Relaxed structures: CsAgF3

Films of CsAgF3 with (100) faces were cut to different thicknesses. Each has the bulk's composition, and bare surfaces. The in-plane lattice was held at the bulk's, and all atoms relaxed.

The (100) surface of CsAgF3 (I4/mcm), 6.3 Å film, relaxed in r2SCAN:
20
Lattice="6.3381 0 0 0 8.7175 0 0 0 19.1042" pbc="T T F"
F 1.651 0 6.712
F 4.687 4.359 6.712
Cs 3.169 2.179 7.898
Cs 3.169 6.538 7.898
Ag 0.081 0 7.955
F 0 2.179 7.973
Ag 6.257 4.359 7.955
F 0 6.538 7.973
F 4.822 0 9.22
F 1.517 4.359 9.22
F 1.652 0 9.885
F 4.686 4.359 9.885
Ag 3.25 0 11.149
F 3.169 2.179 11.132
Ag 3.088 4.359 11.149
F 3.169 6.538 11.132
Cs 0 2.179 11.206
Cs 0 6.538 11.206
F 4.82 0 12.392
F 1.518 4.359 12.392

The (100) surface of CsAgF3 (I4/mcm), 6.3 Å film, relaxed in PBEsol:
20
Lattice="6.3096 0 0 0 8.6808 0 0 0 19.1042" pbc="T T F"
F 1.674 0 6.742
F 4.636 4.34 6.742
Ag 0.088 0 7.949
Cs 3.155 2.17 7.915
Ag 6.222 4.34 7.949
Cs 3.155 6.511 7.915
F 0 2.17 7.964
F 0 6.511 7.964
F 4.787 0 9.173
F 1.523 4.34 9.173
F 1.632 0 9.931
F 4.678 4.34 9.931
F 3.155 2.17 11.14
F 3.155 6.511 11.14
Ag 3.242 0 11.156
Cs 0 2.17 11.189
Ag 3.067 4.34 11.156
Cs 0 6.511 11.189
F 4.829 0 12.362
F 1.481 4.34 12.362

The (100) surface of CsAgF3 (I4/mcm), 9.5 Å film, relaxed in r2SCAN:
30
Lattice="6.3381 0 0 0 8.7175 0 0 0 22.2583" pbc="T T F"
F 1.611 0 6.65
F 4.727 4.359 6.65
Ag 0.063 0 7.921
F 0 2.179 7.93
Cs 3.169 2.179 7.852
Ag 6.275 4.359 7.921
F 0 6.538 7.93
Cs 3.169 6.538 7.852
F 4.831 0 9.239
F 1.507 4.359 9.239
F 1.673 0 9.723
F 4.665 4.359 9.723
Ag 3.169 0 11.129
Cs 0 2.179 11.129
F 3.169 2.179 11.129
Ag 3.169 4.359 11.129
Cs 0 6.538 11.129
F 3.169 6.538 11.129
F 4.665 0 12.535
F 1.673 4.359 12.535
F 1.507 0 13.019
F 4.831 4.359 13.019
Ag 6.275 0 14.338
F 0 2.179 14.328
Ag 0.063 4.359 14.338
F 0 6.538 14.328
Cs 3.169 2.179 14.406
Cs 3.169 6.538 14.406
F 4.727 0 15.608
F 1.611 4.359 15.608

The (100) surface of CsAgF3 (I4/mcm), 9.5 Å film, relaxed in PBEsol:
30
Lattice="6.3096 0 0 0 8.6808 0 0 0 22.2583" pbc="T T F"
F 1.636 0 6.681
F 4.674 4.34 6.681
Ag 0.071 0 7.919
F 0 2.17 7.928
Cs 3.155 2.17 7.867
Ag 6.239 4.34 7.919
F 0 6.511 7.928
Cs 3.155 6.511 7.867
F 4.798 0 9.201
F 1.512 4.34 9.201
F 1.645 0 9.762
F 4.665 4.34 9.762
Ag 3.155 0 11.129
Cs 0 2.17 11.129
F 3.155 2.17 11.129
Ag 3.155 4.34 11.129
Cs 0 6.511 11.129
F 3.155 6.511 11.129
F 4.665 0 12.497
F 1.645 4.34 12.497
F 1.512 0 13.058
F 4.798 4.34 13.058
Ag 6.239 0 14.339
F 0 2.17 14.33
Ag 0.071 4.34 14.339
F 0 6.511 14.33
Cs 3.155 2.17 14.391
Cs 3.155 6.511 14.391
F 4.674 0 15.577
F 1.636 4.34 15.577

The (100) surface of CsAgF3 (I4/mcm), 12.6 Å film, relaxed in r2SCAN:
40
Lattice="6.3381 0 0 0 8.7175 0 0 0 25.4125" pbc="T T F"
F 1.604 0 6.632
F 4.734 4.359 6.632
Cs 3.169 2.179 7.835
Cs 3.169 6.538 7.835
Ag 0.068 0 7.918
F 0 2.179 7.923
Ag 6.27 4.359 7.918
F 0 6.538 7.923
F 4.843 0 9.251
F 1.495 4.359 9.251
F 1.709 0 9.683
F 4.629 4.359 9.683
Ag 3.193 0 11.114
Cs 0 2.179 11.1
F 3.169 2.179 11.102
Ag 3.145 4.359 11.114
Cs 0 6.538 11.1
F 3.169 6.538 11.102
F 4.679 0 12.562
F 1.659 4.359 12.562
F 1.51 0 12.85
F 4.828 4.359 12.85
Ag 0.024 0 14.299
F 0 2.179 14.31
Cs 3.169 2.179 14.312
Ag 6.314 4.359 14.299
F 0 6.538 14.31
Cs 3.169 6.538 14.312
F 4.878 0 15.73
F 1.46 4.359 15.73
F 1.674 0 16.162
F 4.664 4.359 16.162
Ag 3.237 0 17.494
F 3.169 2.179 17.49
Ag 3.101 4.359 17.494
F 3.169 6.538 17.49
Cs 0 2.179 17.578
Cs 0 6.538 17.578
F 4.773 0 18.78
F 1.565 4.359 18.78

The (100) surface of CsAgF3 (I4/mcm), 12.6 Å film, relaxed in PBEsol:
40
Lattice="6.3096 0 0 0 8.6808 0 0 0 25.4125" pbc="T T F"
F 1.627 0 6.669
F 4.683 4.34 6.669
Ag 0.076 0 7.926
F 0 2.17 7.931
Cs 3.155 2.17 7.857
Ag 6.233 4.34 7.926
F 0 6.511 7.931
Cs 3.155 6.511 7.857
F 4.814 0 9.23
F 1.495 4.34 9.23
F 1.689 0 9.716
F 4.621 4.34 9.716
Ag 3.18 0 11.118
Cs 0 2.17 11.101
F 3.155 2.17 11.11
Ag 3.13 4.34 11.118
Cs 0 6.511 11.101
F 3.155 6.511 11.11
F 4.669 0 12.541
F 1.64 4.34 12.541
F 1.514 0 12.872
F 4.795 4.34 12.872
Ag 0.025 0 14.294
F 0 2.17 14.303
Cs 3.155 2.17 14.312
Ag 6.285 4.34 14.294
F 0 6.511 14.303
Cs 3.155 6.511 14.312
F 4.844 0 15.696
F 1.466 4.34 15.696
F 1.66 0 16.182
F 4.65 4.34 16.182
Ag 3.231 0 17.486
F 3.155 2.17 17.481
Ag 3.079 4.34 17.486
F 3.155 6.511 17.481
Cs 0 2.17 17.556
Cs 0 6.511 17.556
F 4.782 0 18.744
F 1.528 4.34 18.744
